Relaxed structures: TaIrCo

Films of TaIrCo with (10-10) faces were cut to different thicknesses. Each has the bulk's composition, and bare surfaces. The in-plane lattice was held at the bulk's, and all atoms relaxed.

TaIrCo (P63/mmc), relaxed in N12 (VASP):
{"group": "P6_3/mmc", "cell": {"a": 4.219, "c": 5.313}, "sites": [["Co", "2d", "1/3", "2/3", 0.75], ["Ir", "2a", 0, 0, 0], ["Ta", "2c", "1/3", "2/3", 0.25]]}

The (10-10) surface of TaIrCo (P63/mmc), 3.7 Å film, relaxed in r2SCAN (our DFT code):
6
Lattice="4.2325 0 0 0 5.3303 0 0 0 15.4371" pbc="T T F"
Co 0 3.998 6.548
Ta 0 1.333 6.749
Ir 2.116 0 7.719
Ir 2.116 2.665 7.719
Ta 0 3.998 8.688
Co 0 1.333 8.889

The (10-10) surface of TaIrCo (P63/mmc), 3.7 Å film, relaxed in PBEsol (our DFT code):
6
Lattice="4.2213 0 0 0 5.3032 0 0 0 15.4371" pbc="T T F"
Co 0 3.977 6.55
Ta 0 1.326 6.74
Ir 2.111 0 7.719
Ir 2.111 2.652 7.719
Ta 0 3.977 8.697
Co 0 1.326 8.887

The (10-10) surface of TaIrCo (P63/mmc), 3.7 Å film, relaxed in N12 (VASP):
6
Lattice="4.219 0 0 0 5.3128 0 0 0 15.4371" pbc="T T F"
Co 0 3.985 6.51
Ta 0 1.328 6.773
Ir 2.109 0 7.719
Ir 2.109 2.656 7.719
Ta 0 3.985 8.664
Co 0 1.328 8.927

The (10-10) surface of TaIrCo (P63/mmc), 7.3 Å film, relaxed in r2SCAN (our DFT code):
12
Lattice="4.2325 0 0 0 5.3303 0 0 0 19.0929" pbc="T T F"
Ta 0 1.333 6.621
Co 0 3.998 6.741
Ir 2.116 2.692 7.647
Ir 2.116 5.304 7.647
Co 0 1.333 8.857
Ta 0 3.998 9.044
Ta 2.116 1.333 10.049
Co 2.116 3.998 10.236
Ir 0 0.026 11.446
Ir 0 2.639 11.446
Co 2.116 1.333 12.352
Ta 2.116 3.998 12.471

The (10-10) surface of TaIrCo (P63/mmc), 7.3 Å film, relaxed in PBEsol (our DFT code):
12
Lattice="4.2213 0 0 0 5.3032 0 0 0 19.0929" pbc="T T F"
Ta 0 1.326 6.63
Co 0 3.977 6.719
Ir 2.111 2.675 7.661
Ir 2.111 5.28 7.661
Co 0 1.326 8.873
Ta 0 3.977 9.023
Ta 2.111 1.326 10.069
Co 2.111 3.977 10.22
Ir 0 0.023 11.432
Ir 0 2.629 11.432
Co 2.111 1.326 12.374
Ta 2.111 3.977 12.463

The (10-10) surface of TaIrCo (P63/mmc), 7.3 Å film, relaxed in N12 (VASP):
12
Lattice="4.219 0 0 0 5.3128 0 0 0 19.0929" pbc="T T F"
Ta 0 1.328 6.655
Co 0 3.985 6.701
Ir 2.109 2.678 7.667
Ir 2.109 5.291 7.667
Co 0 1.328 8.897
Ta 0 3.985 9.01
Ta 2.109 1.328 10.083
Co 2.109 3.985 10.196
Ir 0 0.021 11.426
Ir 0 2.635 11.426
Co 2.109 1.328 12.392
Ta 2.109 3.985 12.438

The (10-10) surface of TaIrCo (P63/mmc), 11.0 Å film, relaxed in r2SCAN (our DFT code):
18
Lattice="4.2325 0 0 0 5.3303 0 0 0 22.7486" pbc="T T F"
Ta 0 1.333 6.648
Co 0 3.998 6.679
Ir 2.116 2.681 7.669
Ir 2.116 5.314 7.669
Co 0 1.333 8.901
Ta 0 3.998 8.957
Ta 2.116 1.333 10.117
Co 2.116 3.998 10.186
Ir 0 0 11.374
Ir 0 2.665 11.374
Co 2.116 1.333 12.563
Ta 2.116 3.998 12.632
Ta 0 1.333 13.792
Co 0 3.998 13.847
Ir 2.116 0.016 15.08
Ir 2.116 2.649 15.08
Co 0 1.333 16.07
Ta 0 3.998 16.1

The (10-10) surface of TaIrCo (P63/mmc), 11.0 Å film, relaxed in PBEsol (our DFT code):
18
Lattice="4.2213 0 0 0 5.3032 0 0 0 22.7486" pbc="T T F"
Ta 0 1.326 6.652
Co 0 3.977 6.678
Ir 2.111 2.667 7.675
Ir 2.111 5.288 7.675
Co 0 1.326 8.909
Ta 0 3.977 8.961
Ta 2.111 1.326 10.122
Co 2.111 3.977 10.187
Ir 0 0 11.374
Ir 0 2.652 11.374
Co 2.111 1.326 12.561
Ta 2.111 3.977 12.626
Ta 0 1.326 13.788
Co 0 3.977 13.839
Ir 2.111 0.016 15.073
Ir 2.111 2.636 15.073
Co 0 1.326 16.071
Ta 0 3.977 16.096

The (10-10) surface of TaIrCo (P63/mmc), 11.0 Å film, relaxed in N12 (VASP):
18
Lattice="4.219 0 0 0 5.3128 0 0 0 22.7486" pbc="T T F"
Ta 0 1.328 6.674
Co 0 3.985 6.667
Ir 2.109 2.671 7.679
Ir 2.109 5.298 7.679
Co 0 1.328 8.927
Ta 0 3.985 8.956
Ta 2.109 1.328 10.129
Co 2.109 3.985 10.181
Ir 0 0 11.374
Ir 0 2.656 11.374
Co 2.109 1.328 12.567
Ta 2.109 3.985 12.619
Ta 0 1.328 13.793
Co 0 3.985 13.822
Ir 2.109 0.015 15.069
Ir 2.109 2.642 15.069
Co 0 1.328 16.082
Ta 0 3.985 16.075

The (10-10) surface of TaIrCo (P63/mmc), 14.6 Å film, relaxed in r2SCAN (our DFT code):
24
Lattice="4.2325 0 0 0 5.3303 0 0 0 26.4043" pbc="T T F"
Ta 0 1.333 6.65
Co 0 3.998 6.673
Ir 2.116 2.682 7.668
Ir 2.116 5.314 7.668
Co 0 1.333 8.902
Ta 0 3.998 8.947
Ta 2.116 1.333 10.122
Co 2.116 3.998 10.166
Ir 0 0 11.37
Ir 0 2.665 11.37
Co 2.116 1.333 12.583
Ta 2.116 3.998 12.597
Ta 0 1.333 13.807
Co 0 3.998 13.821
Ir 2.116 0 15.034
Ir 2.116 2.665 15.034
Co 0 1.333 16.238
Ta 0 3.998 16.282
Ta 2.116 1.333 17.457
Co 2.116 3.998 17.502
Ir 0 0.016 18.736
Ir 0 2.649 18.736
Co 2.116 1.333 19.732
Ta 2.116 3.998 19.754

The (10-10) surface of TaIrCo (P63/mmc), 14.6 Å film, relaxed in PBEsol (our DFT code):
24
Lattice="4.2213 0 0 0 5.3032 0 0 0 26.4043" pbc="T T F"
Ta 0 1.326 6.657
Co 0 3.977 6.676
Ir 2.111 2.668 7.679
Ir 2.111 5.287 7.679
Co 0 1.326 8.913
Ta 0 3.977 8.956
Ta 2.111 1.326 10.131
Co 2.111 3.977 10.173
Ir 0 0 11.373
Ir 0 2.652 11.373
Co 2.111 1.326 12.585
Ta 2.111 3.977 12.598
Ta 0 1.326 13.806
Co 0 3.977 13.819
Ir 2.111 0 15.031
Ir 2.111 2.651 15.031
Co 0 1.326 16.231
Ta 0 3.977 16.273
Ta 2.111 1.326 17.448
Co 2.111 3.977 17.491
Ir 0 0.016 18.725
Ir 0 2.636 18.725
Co 2.111 1.326 19.728
Ta 2.111 3.977 19.747

The (10-10) surface of TaIrCo (P63/mmc), 14.6 Å film, relaxed in N12 (VASP):
24
Lattice="4.219 0 0 0 5.3128 0 0 0 26.4043" pbc="T T F"
Ta 0 1.328 6.673
Co 0 3.985 6.652
Ir 2.109 2.671 7.679
Ir 2.109 5.298 7.679
Co 0 1.328 8.926
Ta 0 3.985 8.941
Ta 2.109 1.328 10.138
Co 2.109 3.985 10.161
Ir 0 0 11.372
Ir 0 2.657 11.372
Co 2.109 1.328 12.592
Ta 2.109 3.985 12.592
Ta 0 1.328 13.812
Co 0 3.985 13.813
Ir 2.109 0 15.032
Ir 2.109 2.656 15.032
Co 0 1.328 16.244
Ta 0 3.985 16.266
Ta 2.109 1.328 17.463
Co 2.109 3.985 17.478
Ir 0 0.015 18.725
Ir 0 2.642 18.725
Ta 2.109 3.985 19.732
Co 2.109 1.328 19.753
